Computed properties of Sc5InYN7 (R3m)

This crystal was modelled from Sc5InAlN7 (R3m; itself made from ScN by substitution) by replacing Al by Y.

The geometry is from r2SCAN (our DFT code, 500 eV cutoff) under symmetry constraints. Single-point runs followed with the hybrid HSE06 (our DFT code).

Computing times, on virtual CPUs of a shared AMD EPYC server
Method | k-points | One run
r2SCAN (our DFT code) | 10×10×10 | 3.4 min on 2 CPUs
r2SCAN+D3(BJ) (our DFT code) | 10×10×10 | 3.7 min on 1 CPU
HISS (our DFT code) | 5×5×5 | 72 s on 4 CPUs
HSE06 (our DFT code) | 5×5×5 | 70 s on 4 CPUs
One run is the wall time to compute the 14-atom cell from scratch, at fixed geometry with those k-points, plus any analysis of its bands, orbitals and charges, which differs between methods. Semilocal runs correct the energies, forces and stresses of HSE06 (our DFT code) for a coarse k-mesh, and a single run's time leaves them out.

For the thermal conductivity, force constants were fitted to randomly displaced supercells, with k-meshes of their own, for the phonons' Boltzmann equation with three-phonon, four-phonon and isotope scattering. The crystal is perfect, ordered and at its 0 K volume, and conduction and scattering by electrons are left out. With r2SCAN or PBEsol, half of about 90 measured crystals came within a fifth and nine in ten within a factor of 2, not counting the softest and most anharmonic, for which no value is given. Heat that tunnels between modes is added, by Wigner's formula. A random alloy can conduct several times less than an ordered one, and tens of times less if its masses differ widely. A learned potential lacks long-range dipole forces, and is typically 10 to 25% from DFT. The HSE06 k-mesh is coarse, which can put its gap about 0.05 eV off.

data_Sc5InYN7
_symmetry_space_group_name_H-M 'R3m'
_symmetry_Int_Tables_number 160
_cell_length_a 3.245
_cell_length_b 3.245
_cell_length_c 55.342
_cell_angle_alpha 90
_cell_angle_beta 90
_cell_angle_gamma 120
loop_
_atom_site_label
_atom_site_fract_x
_atom_site_fract_y
_atom_site_fract_z
N1 0 0 0.6454
N2 0 0 0.9262
N3 0 0 0.2129
N4 0 0 0.5004
N5 0 0 0.7844
N6 0 0 0.0719
N7 0 0 0.3587
Y1 0 0 0.2858
Sc1 0 0 0.0021
Sc2 0 0 0.5695
Sc3 0 0 0.8562
Sc4 0 0 0.4286
Sc5 0 0 0.7153
In1 0 0 0.1424

Property | r2SCAN | HSE06
Band gap (eV) | 0.65 | 1.24
Formation energy (eV/atom) | −1.804 | n/a
Volume per atom (Å³) | 12.01 | n/a
Mean lattice thermal conductivity at 300 K (W/(m K)) | 12.0 | n/a

In r2SCAN the gap is indirect; the valence edge is mainly N p; the conduction edge is mainly Sc d and Y d. The hybrid HISS in our DFT code disagrees on the band gap, giving 1.79 eV. Local-orbital LDA in the program CP2K disagrees on the band gap, giving 0.17 eV.

At 0 K, r2SCAN finds no imaginary vibration at the zone centre.